Crystal record: Sr2PbTiO6 (I4/m)

This crystal was modelled from Sr2ZrTiO6 (I4/m; itself made from SrTiO3 by substitution) by replacing Zr by Pb.

How was it computed?
The geometry is from PBEsol (420 eV cutoff) under symmetry constraints. Single-point runs followed with the hybrid HSEsol. Values from the machine-learned potential MACE-MPA-0+D3(BJ) follow a separate relaxation.

Computing times, on virtual CPUs of a shared Intel Xeon (Granite Rapids) server
Method | k-points | One run
PBEsol | 6×6×6 | 17 s on 1 CPU
r2SCAN | 6×6×6 | 26 s on 1 CPU
HSEsol | 4×4×4 | 4.2 min on 1 CPU
MACE-MPA-0+D3(BJ) | n/a | under 1 s on 1 CPU
One run is the wall time to compute the 10-atom cell from scratch, at fixed geometry with those k-points, plus any analysis of its bands, orbitals and charges, which differs between methods.

A machine-learned potential finds that this structure, once disturbed, distorts and gains at least 6 meV per atom. Spin-orbit coupling is left out of the properties listed below, though the crystal holds Pb.

Where are the atoms?
The crystal is tetragonal (I4/m). Its primitive cell in fractional coordinates:
a, b, c = 5.732, 5.732, 5.732 Å; α, β, γ = 120.92°, 120.92°, 88.41°
O 0.7049 0.1797 0.8846
O 0.8203 0.7049 0.5252
O 0.1797 0.2951 0.4748
O 0.2951 0.8203 0.1154
O 0.238 0.238 0
O 0.762 0.762 0
Ti 0 0 0
Sr 0.75 0.25 0.5
Sr 0.25 0.75 0.5
Pb 0.5 0.5 0

What is known of its stability?
At 0 K, PBEsol finds it unstable, with imaginary vibration at the zone centre (down to 78i cm⁻¹).

What does the calculation predict?
Property | PBEsol | HSEsol | MACE-MPA-0+D3(BJ)
Band gap (eV) | 1.77 | 3.14 | n/a
Formation energy (eV/atom) | −2.487 | n/a | −2.649
Volume per atom (Å³) | 13.13 | n/a | 13.43
Harmonic-mean electron mass (m_e) | 0.394 | n/a | n/a
Highest TO phonon at Γ (cm⁻¹) | 732 | n/a | 724

In PBEsol the gap is direct; the valence edge is mainly O p; the conduction edge is mainly Ti d and Pb s.